Relaxed structures: Ti3SeS2

In Ti3SeS2, one Ti atom in 18 (next to 3 S and 3 Se) was replaced by Zr, Sn or Hf. All runs used one cell of 36 atoms, in which the atoms and the lattice relaxed.

Zr substituting for Ti (next to 3 S and 3 Se) in Ti3SeS2 (Cm), 1 in 18, relaxed in PBEsol:
36
Lattice="3.0229 4.9262 6.4345 3.0229 -4.9262 6.4345 8.6676 0 0.035" pbc="T T T"
S 1.223 0 1.079
Ti 7.408 0 1.508
S 8.005 -1.645 3.249
S 3.672 0 3.182
S 8.005 1.645 3.249
Ti 5.516 -1.646 3.52
Ti 9.844 0 3.545
Ti 5.516 1.646 3.52
Se 6.144 -3.288 5.364
Se 10.439 -1.688 5.377
Se 6.213 0 5.355
Se 10.439 1.688 5.377
Se 6.144 3.288 5.364
Ti 3.678 -3.296 5.747
Zr 3.679 0 5.744
Ti 3.678 3.296 5.747
Ti 8.009 -1.661 5.77
Ti 8.009 1.661 5.77
S 8.578 -3.29 7.529
S 4.26 -1.683 7.546
S 8.579 0 7.525
S 4.26 1.683 7.546
S 8.578 3.29 7.529
Ti 6.101 -3.288 7.914
Ti 10.421 -1.649 7.943
Ti 6.101 0 7.923
Ti 10.421 1.649 7.943
Ti 6.101 3.288 7.914
S 6.691 -1.643 9.664
S 11.021 0 9.68
S 6.691 1.643 9.664
Ti 12.858 -1.63 9.982
Ti 8.528 0 9.955
Ti 12.858 1.63 9.982
Se 13.501 0 11.824
Ti 11.032 0 12.195

Sn substituting for Ti (next to 3 S and 3 Se) in Ti3SeS2 (Cm), 1 in 18, relaxed in PBEsol:
36
Lattice="3.0521 4.9409 6.4772 3.0521 -4.9409 6.4772 8.713 0 0.0531" pbc="T T T"
S 1.222 0 1.068
Ti 7.452 0 1.534
S 3.651 0 3.117
S 8.036 -1.655 3.277
S 8.036 1.655 3.277
Ti 5.55 -1.646 3.544
Ti 5.55 1.646 3.544
Ti 9.883 0 3.561
Se 6.18 -3.305 5.395
Se 10.448 -1.713 5.385
Se 6.34 0 5.418
Se 10.448 1.713 5.385
Se 6.18 3.305 5.395
Ti 3.705 -3.303 5.788
Ti 8.063 -1.689 5.816
Sn 3.736 0 5.819
Ti 8.063 1.689 5.816
Ti 3.705 3.303 5.788
S 8.646 -3.302 7.591
S 8.647 0 7.595
S 8.646 3.302 7.591
S 4.359 -1.742 7.682
S 4.359 1.742 7.682
Ti 6.161 -3.312 7.956
Ti 10.489 -1.661 8.008
Ti 6.17 0 8.004
Ti 10.489 1.661 8.008
Ti 6.161 3.312 7.956
S 6.76 -1.649 9.743
S 6.76 1.649 9.743
S 11.081 0 9.758
Ti 8.587 0 10.025
Ti 12.924 -1.626 10.082
Ti 12.924 1.626 10.082
Se 13.598 0 11.928
Ti 11.111 0 12.282

Hf substituting for Ti (next to 3 S and 3 Se) in Ti3SeS2 (Cm), 1 in 18, relaxed in PBEsol:
36
Lattice="3.0218 4.9215 6.4299 3.0218 -4.9215 6.4299 8.6617 0 0.0363" pbc="T T T"
S 1.222 0 1.077
Ti 7.402 0 1.508
S 7.999 -1.644 3.247
S 3.669 0 3.192
S 7.999 1.644 3.247
Ti 5.51 -1.646 3.52
Ti 9.837 0 3.543
Ti 5.51 1.646 3.52
Se 6.142 -3.285 5.362
Se 10.439 -1.679 5.375
Se 6.2 0 5.353
Se 10.439 1.679 5.375
Se 6.142 3.285 5.362
Ti 3.678 -3.291 5.74
Hf 3.678 0 5.74
Ti 3.678 3.291 5.74
Ti 8.006 -1.657 5.765
Ti 8.006 1.657 5.765
S 8.573 -3.286 7.525
S 4.254 -1.672 7.532
S 8.574 0 7.521
S 4.254 1.672 7.532
S 8.573 3.286 7.525
Ti 6.096 -3.285 7.91
Ti 10.415 -1.644 7.938
Ti 6.098 0 7.918
Ti 10.415 1.644 7.938
Ti 6.096 3.285 7.91
S 6.687 -1.641 9.657
S 11.016 0 9.676
S 6.687 1.641 9.657
Ti 8.524 0 9.95
Ti 12.852 -1.63 9.975
Ti 12.852 1.63 9.975
Se 13.494 0 11.816
Ti 11.028 0 12.188
